Relaxed structures: NbAl3

In NbAl3, one Nb atom in 9 was replaced by Rh or La. All runs used one cell of 36 atoms, in which the atoms and the lattice relaxed.

NbAl3 (I4/mmm), relaxed in HSE12s:
{"group": "I4/mmm", "cell": {"a": 3.824, "c": 8.574}, "sites": [["Al", "2b", 0, 0, 0.5], ["Al", "4d", 0, 0.5, 0.25], ["Nb", "2a", 0, 0, 0]]}

Rh substituting for Nb in NbAl3 (I4/mmm), 1 in 9, relaxed in r2SCAN:
{"group": "I4/mmm", "cell": {"a": 11.513, "c": 8.497}, "sites": [["Al", "2b", 0, 0, 0.5], ["Al", "4d", 0, 0.5, 0.25], ["Al", "8h", 0.1628, 0.1628, 0], ["Al", "8j", 0, 0.3331, 0.5], ["Al", "16k", 0.1665, 0.3335, 0.25], ["Al", "16n", 0, 0.1677, 0.2485], ["Nb", "8h", 0.1655, 0.1655, 0.5], ["Nb", "8i", 0, 0.336, 0], ["Rh", "2a", 0, 0, 0]]}

Rh substituting for Nb in NbAl3 (I4/mmm), 1 in 9, relaxed in PBEsol:
{"group": "I4/mmm", "cell": {"a": 11.484, "c": 8.489}, "sites": [["Al", "2b", 0, 0, 0.5], ["Al", "4d", 0, 0.5, 0.25], ["Al", "8h", 0.1627, 0.1627, 0], ["Al", "8j", 0, 0.333, 0.5], ["Al", "16k", 0.1665, 0.3335, 0.25], ["Al", "16n", 0, 0.1677, 0.2486], ["Nb", "8h", 0.1655, 0.1655, 0.5], ["Nb", "8i", 0, 0.3363, 0], ["Rh", "2a", 0, 0, 0]]}

Rh substituting for Nb in NbAl3 (I4/mmm), 1 in 9, relaxed in HSE06:
{"group": "I4/mmm", "cell": {"a": 11.494, "c": 8.51}, "sites": [["Al", "2b", 0, 0, 0.5], ["Al", "4d", 0, 0.5, 0.25], ["Al", "8h", 0.1626, 0.1626, 0], ["Al", "8j", 0, "1/3", 0.5], ["Al", "16k", 0.1665, 0.3335, 0.25], ["Al", "16n", 0, 0.1678, 0.2492], ["Nb", "8h", 0.1655, 0.1655, 0.5], ["Nb", "8i", 0, 0.3358, 0], ["Rh", "2a", 0, 0, 0]]}

Rh substituting for Nb in NbAl3 (I4/mmm), 1 in 9, relaxed in HSE12s:
{"group": "I4/mmm", "cell": {"a": 11.484, "c": 8.497}, "sites": [["Al", "2b", 0, 0, 0.5], ["Al", "4d", 0, 0.5, 0.25], ["Al", "8h", 0.1625, 0.1625, 0], ["Al", "8j", 0, 0.3333, 0.5], ["Al", "16k", 0.1665, 0.3335, 0.25], ["Al", "16n", 0, 0.1678, 0.2491], ["Nb", "8h", 0.1655, 0.1655, 0.5], ["Nb", "8i", 0, 0.3358, 0], ["Rh", "2a", 0, 0, 0]]}

La substituting for Nb in NbAl3 (I4/mmm), 1 in 9, relaxed in r2SCAN:
{"group": "I4/mmm", "cell": {"a": 11.633, "c": 8.71}, "sites": [["Al", "2b", 0, 0, 0.5], ["Al", "4d", 0, 0.5, 0.25], ["Al", "8h", 0.1727, 0.1727, 0], ["Al", "8j", 0, 0.3333, 0.5], ["Al", "16k", 0.1665, 0.3335, 0.25], ["Al", "16n", 0, 0.1719, 0.2572], ["La", "2a", 0, 0, 0], ["Nb", "8h", 0.1662, 0.1662, 0.5], ["Nb", "8i", 0, 0.3343, 0]]}

La substituting for Nb in NbAl3 (I4/mmm), 1 in 9, relaxed in PBEsol:
{"group": "I4/mmm", "cell": {"a": 11.6, "c": 8.693}, "sites": [["Al", "2b", 0, 0, 0.5], ["Al", "4d", 0, 0.5, 0.25], ["Al", "8h", 0.1726, 0.1726, 0], ["Al", "8j", 0, 0.3333, 0.5], ["Al", "16k", 0.1665, 0.3335, 0.25], ["Al", "16n", 0, 0.1718, 0.2568], ["La", "2a", 0, 0, 0], ["Nb", "8h", 0.1661, 0.1661, 0.5], ["Nb", "8i", 0, 0.3343, 0]]}

La substituting for Nb in NbAl3 (I4/mmm), 1 in 9, relaxed in r2SCAN+SOC:
{"group": "I4/mmm", "cell": {"a": 11.634, "c": 8.707}, "sites": [["Al", "2b", 0, 0, 0.5], ["Al", "4d", 0, 0.5, 0.25], ["Al", "8h", 0.1728, 0.1728, 0], ["Al", "8j", 0, 0.3334, 0.5], ["Al", "16k", 0.1665, 0.3335, 0.25], ["Al", "16n", 0, 0.1719, 0.2572], ["La", "2a", 0, 0, 0], ["Nb", "8h", 0.1661, 0.1661, 0.5], ["Nb", "8i", 0, 0.3343, 0]]}

La substituting for Nb in NbAl3 (I4/mmm), 1 in 9, relaxed in HSE06:
{"group": "I4/mmm", "cell": {"a": 11.613, "c": 8.727}, "sites": [["Al", "2b", 0, 0, 0.5], ["Al", "4d", 0, 0.5, 0.25], ["Al", "8h", 0.173, 0.173, 0], ["Al", "8j", 0, 0.3333, 0.5], ["Al", "16k", 0.1665, 0.3335, 0.25], ["Al", "16n", 0, 0.1717, 0.2575], ["La", "2a", 0, 0, 0], ["Nb", "8h", 0.1661, 0.1661, 0.5], ["Nb", "8i", 0, 0.3342, 0]]}

La substituting for Nb in NbAl3 (I4/mmm), 1 in 9, relaxed in HSE12s:
{"group": "I4/mmm", "cell": {"a": 11.606, "c": 8.713}, "sites": [["Al", "2b", 0, 0, 0.5], ["Al", "4d", 0, 0.5, 0.25], ["Al", "8h", 0.1731, 0.1731, 0], ["Al", "8j", 0, 0.3333, 0.5], ["Al", "16k", 0.1665, 0.3335, 0.25], ["Al", "16n", 0, 0.1719, 0.2576], ["La", "2a", 0, 0, 0], ["Nb", "8h", 0.1661, 0.1661, 0.5], ["Nb", "8i", 0, 0.3342, 0]]}
